Monoclinic Mg3PI3 from first principles

This crystal was built from Cd3PCl3 (Pm) by replacing Cd by Mg, then replacing Cl by I.

Method
We optimised the atoms and lattice with plane-wave r2SCAN in our DFT code, keeping the symmetry. We then ran the hybrid HSE06 (our DFT code) and PBEsol+D3(BJ) (our DFT code) on the result. For comparison we relaxed it with PBEsol (VASP).

Computing times, on virtual CPUs of a shared AMD EPYC server
Method | k-points | One run
r2SCAN (our DFT code) | 4×6×4 | 82 s on 1 CPU
PBEsol (VASP) | 4×6×4 | not given
PBEsol+D3(BJ) (our DFT code) | 4×6×4 | 56 s on 1 CPU
SCAN (VASP) | 4×6×4 | not given
HSE06 (our DFT code) | 2×4×2 | 56 s on 1 CPU
HSE03 (VASP) | 2×4×2 | not given
One run is the wall time to compute the 7-atom cell from scratch, at fixed geometry with those k-points, plus any analysis of its bands, orbitals and charges, which differs between methods.

Spin-orbit coupling is left out of the properties listed below, though the crystal holds I. The formation energy's elemental references include the I2 molecule and orthorhombic P.

Structure
The crystal is monoclinic, Pm (No. 6), with a = 7.205 Å, b = 4.384 Å, c = 7.685 Å, β = 90.1°. Its sites are P 1a (0.362, 0, 0.045); I 1a (0.861, 0, 0.698), 1b (0.860, 1/2, 0.208), 1b (0.359, 1/2, 0.538); Mg 1a (0.024, 0, 0.023), 1a (0.481, 0, 0.749), 1b (0.454, 1/2, 0.164).

Properties
Band gap (eV): r2SCAN gives 2.98, HSE06 gives 3.24, PBEsol gives 2.30, PBEsol+D3(BJ) gives 2.27
Formation energy (eV/atom): r2SCAN gives −1.103, PBEsol gives −0.943
Volume per atom (Å³): r2SCAN gives 34.68, PBEsol gives 33.80
Mean static permittivity: r2SCAN gives 6.5, PBEsol gives 7.2
Bulk modulus (GPa): PBEsol gives 19
Harmonic-mean electron mass (m_e): r2SCAN gives 0.251, PBEsol gives 0.223, PBEsol+D3(BJ) gives 0.225

In r2SCAN the gap is direct; the valence edge is mainly P p; the conduction edge is mainly Mg s. The machine-learned potential PET-OMat-S+D3(BJ) has no result, as its cell changes shape by over a third as it relaxes.

Stability
At 0 K, r2SCAN finds no imaginary vibration at the zone centre.